Relaxed structures: Si2GeN4

One point defect at a time was put into Si2GeN4: Ge-on-Si antisite (site 1 of 2); Si vacancy (site 2 of 2); Ge vacancy. The perfect cell has 28 atoms. Its lattice was held, and the atoms relaxed.

A neutral Ge-on-Si antisite (site 1 of 2) in Si2GeN4 (P21/m), 28-atom cell, relaxed in r2SCAN (VASP):
28
Lattice="0 0 5.9212 -3.8576 -6.6918 0 7.7679 -0.0303 -2.9606" pbc="T T T"
N 6.463 -2.063 -2.224
N 1.433 -6.437 -0.74
Si 3.64 -4.012 -0.74
N 1.022 -2.279 -0.74
N 3.899 -2.321 -0.74
Ge 5.555 -1.575 -0.74
Ge 2.485 -1.195 -0.74
Si 1.434 -5.513 0.743
Ge -1.621 -5.12 0.749
N 2.847 -4.501 0.739
N 0.077 -4.447 0.748
Si 0.266 -2.738 0.745
N 6.463 -2.063 0.744
N 2.458 -0.241 0.805
N 1.457 -6.437 2.22
N -2.547 -4.644 2.22
Si 3.632 -3.998 2.22
N 3.823 -2.28 2.22
N 1.061 -2.239 2.22
Ge 5.525 -1.579 2.22
Si 2.463 -1.213 2.22
N 2.458 -0.241 3.636
Si 1.434 -5.513 3.698
Ge -1.621 -5.12 3.692
N 2.847 -4.501 3.702
N 0.077 -4.447 3.693
Si 0.266 -2.738 3.696
N -2.55 -4.656 5.181

A neutral Si vacancy (site 2 of 2) in Si2GeN4 (P21/m), 28-atom cell, spin-polarized, relaxed in r2SCAN (VASP):
27
Lattice="0 0 5.9212 -3.8576 -6.6918 0 7.7679 -0.0303 -2.9606" pbc="T T T"
N 6.384 -2.1 -2.22
N 3.817 -2.286 -0.759
Si 2.467 -1.224 -0.762
N 1.491 -6.422 -0.732
Si 3.663 -3.995 -0.738
Ge 5.511 -1.572 -0.739
N 1 -2.066 -0.615
Si 1.479 -5.499 0.74
Ge -1.626 -5.15 0.74
N 0.089 -4.45 0.74
N 2.875 -4.487 0.74
Si 0.204 -2.719 0.74
N 6.269 -2.273 0.74
N 2.488 -0.289 0.74
N 1 -2.066 2.095
N 1.491 -6.422 2.212
N -2.53 -4.671 2.226
Si 3.663 -3.995 2.219
N 3.817 -2.286 2.239
Ge 5.511 -1.572 2.219
Si 2.467 -1.224 2.242
Si 1.515 -5.522 3.701
Ge -1.586 -5.134 3.701
N 0.133 -4.478 3.701
N 2.909 -4.517 3.701
N 2.497 -0.287 3.701
N -2.53 -4.671 5.176

A neutral Si vacancy (site 2 of 2) in Si2GeN4 (P21/m), 28-atom cell, spin-polarized, relaxed in PBE (VASP):
27
Lattice="0 0 5.9661 -3.8818 -6.7522 0 7.8195 -0.0323 -2.983" pbc="T T T"
N 6.445 -2.111 -2.237
N 3.854 -2.285 -0.767
N 1.507 -6.477 -0.742
Si 3.655 -4.004 -0.746
Ge 5.583 -1.594 -0.72
Si 2.482 -1.227 -0.74
N 1.094 -2.199 -0.589
Si 1.478 -5.551 0.746
Ge -1.647 -5.188 0.746
N 0.078 -4.493 0.746
N 2.883 -4.522 0.746
Si 0.21 -2.756 0.746
N 6.472 -2.179 0.746
N 2.546 -0.257 0.746
N 1.094 -2.199 2.08
N 1.507 -6.477 2.233
N -2.582 -4.698 2.233
Si 3.655 -4.004 2.238
Ge 5.583 -1.594 2.211
Si 2.482 -1.227 2.232
N 3.854 -2.285 2.258
Si 1.505 -5.562 3.729
Ge -1.67 -5.2 3.729
N 0.063 -4.61 3.729
N 2.886 -4.52 3.729
N 2.416 -0.308 3.729
N -2.582 -4.698 5.224

A neutral Ge vacancy in Si2GeN4 (P21/m), 28-atom cell, spin-polarized, relaxed in r2SCAN (VASP):
27
Lattice="0 0 5.9212 -3.8576 -6.6918 0 7.7679 -0.0303 -2.9606" pbc="T T T"
N 6.428 -2.047 -2.22
N 1.452 -6.405 -0.734
Si 3.656 -3.996 -0.721
N 3.844 -2.285 -0.722
N 1.029 -2.18 -0.727
Ge 5.517 -1.55 -0.736
Si 2.477 -1.218 -0.727
Si 1.443 -5.477 0.74
Ge -1.602 -5.184 0.74
N 0.067 -4.413 0.74
N 2.806 -4.426 0.74
Si 0.243 -2.688 0.74
N 6.449 -2.016 0.74
N 2.52 -0.311 0.74
N 1.452 -6.405 2.214
N -2.655 -4.837 2.168
Si 3.656 -3.996 2.201
N 3.844 -2.285 2.202
N 1.029 -2.18 2.208
Ge 5.517 -1.55 2.217
Si 2.477 -1.218 2.207
Si 1.439 -5.515 3.701
N 2.884 -4.513 3.701
N 0.152 -4.374 3.701
Si 0.261 -2.654 3.701
N 2.639 -0.4 3.701
N -2.655 -4.837 5.233
